Relaxed structures: Cd4SSeTe2

In Cd4SSeTe2, every Cd atom was replaced by Mg, Zn, Hg or Pb. Each began in the structure of Cd4SSeTe2, and the atoms and the lattice relaxed within its symmetry.

Cd4SSeTe2 (Pm), relaxed in revPBE+D3(BJ) (CP2K):
{"group": "Pm", "cell": {"a": 7.617, "b": 4.4, "c": 7.63, "beta": 109.36}, "sites": [["Cd", "1a", 0.0092, 0, 0.0263], ["Cd", "1a", 0.4832, 0, 0.4789], ["Cd", "1b", 0.0021, 0.5, 0.4782], ["Cd", "1b", 0.5059, 0.5, 0.0185], ["S", "1a", 0.1248, 0, 0.3784], ["Se", "1b", 0.6286, 0.5, 0.3819], ["Te", "1a", 0.6243, 0, 0.8688], ["Te", "1b", 0.122, 0.5, 0.8689]]}

Mg4SSeTe2 (Pm), relaxed in PBE (VASP):
{"group": "Pm", "cell": {"a": 7.545, "b": 4.356, "c": 7.582, "beta": 109.34}, "sites": [["Mg", "1a", 0.0108, 0, 0.0304], ["Mg", "1a", 0.4826, 0, 0.4776], ["Mg", "1b", 0.0016, 0.5, 0.476], ["Mg", "1b", 0.506, 0.5, 0.0201], ["S", "1a", 0.1253, 0, 0.3773], ["Se", "1b", 0.6272, 0.5, 0.3797], ["Te", "1a", 0.6249, 0, 0.8694], ["Te", "1b", 0.1215, 0.5, 0.8694]]}

Zn4SSeTe2 (Pm), relaxed in PBE (VASP):
{"group": "Pm", "cell": {"a": 7.216, "b": 4.172, "c": 7.221, "beta": 109.46}, "sites": [["S", "1a", 0.3754, 0, 0.125], ["Se", "1b", 0.3767, 0.5, 0.6256], ["Te", "1a", 0.8721, 0, 0.6253], ["Te", "1b", 0.8727, 0.5, 0.1234], ["Zn", "1a", 0.0269, 0, 0.0097], ["Zn", "1a", 0.4805, 0, 0.4839], ["Zn", "1b", 0.0157, 0.5, 0.5051], ["Zn", "1b", 0.4799, 0.5, 0.002]]}

Zn4SSeTe2 (Pm), relaxed in revPBE+D3(BJ) (CP2K):
{"group": "Pm", "cell": {"a": 7.074, "b": 4.088, "c": 7.077, "beta": 109.41}, "sites": [["S", "1a", 0.125, 0, 0.3771], ["Se", "1b", 0.6271, 0.5, 0.3792], ["Te", "1a", 0.6248, 0, 0.8705], ["Te", "1b", 0.1225, 0.5, 0.8708], ["Zn", "1a", 0.0101, 0, 0.0285], ["Zn", "1a", 0.4826, 0, 0.4785], ["Zn", "1b", 0.0023, 0.5, 0.4775], ["Zn", "1b", 0.5056, 0.5, 0.0179]]}

Hg4SSeTe2 (Pm), relaxed in PBE (VASP):
{"group": "Pm", "cell": {"a": 7.837, "b": 4.531, "c": 7.84, "beta": 109.36}, "sites": [["Hg", "1a", 0.0243, 0, 0.0085], ["Hg", "1a", 0.4828, 0, 0.4848], ["Hg", "1b", 0.0141, 0.5, 0.5051], ["Hg", "1b", 0.484, 0.5, 0.002], ["S", "1a", 0.3752, 0, 0.1246], ["Se", "1b", 0.3769, 0.5, 0.6261], ["Te", "1a", 0.8707, 0, 0.6253], ["Te", "1b", 0.872, 0.5, 0.1236]]}

Hg4SSeTe2 (Pm), relaxed in revPBE+D3(BJ) (CP2K):
{"group": "Pm", "cell": {"a": 7.684, "b": 4.439, "c": 7.698, "beta": 109.24}, "sites": [["Hg", "1a", 0.009, 0, 0.0263], ["Hg", "1a", 0.4823, 0, 0.4794], ["Hg", "1b", 0.0023, 0.5, 0.4817], ["Hg", "1b", 0.5065, 0.5, 0.0173], ["S", "1a", 0.1241, 0, 0.3772], ["Se", "1b", 0.6279, 0.5, 0.3798], ["Te", "1a", 0.6248, 0, 0.8681], ["Te", "1b", 0.1232, 0.5, 0.8701]]}

Hg4SSeTe2 (Pm), held on the lattice of Cd4SSeTe2, relaxed in PBE (VASP):
{"group": "Pm", "cell": {"a": 7.767, "b": 4.487, "c": 7.775, "beta": 109.41}, "sites": [["Hg", "1a", 0.0088, 0, 0.0247], ["Hg", "1a", 0.4848, 0, 0.4826], ["Hg", "1b", 0.0023, 0.5, 0.483], ["Hg", "1b", 0.5049, 0.5, 0.0147], ["S", "1a", 0.1246, 0, 0.3759], ["Se", "1b", 0.6267, 0.5, 0.3777], ["Te", "1a", 0.6251, 0, 0.8703], ["Te", "1b", 0.1229, 0.5, 0.871]]}
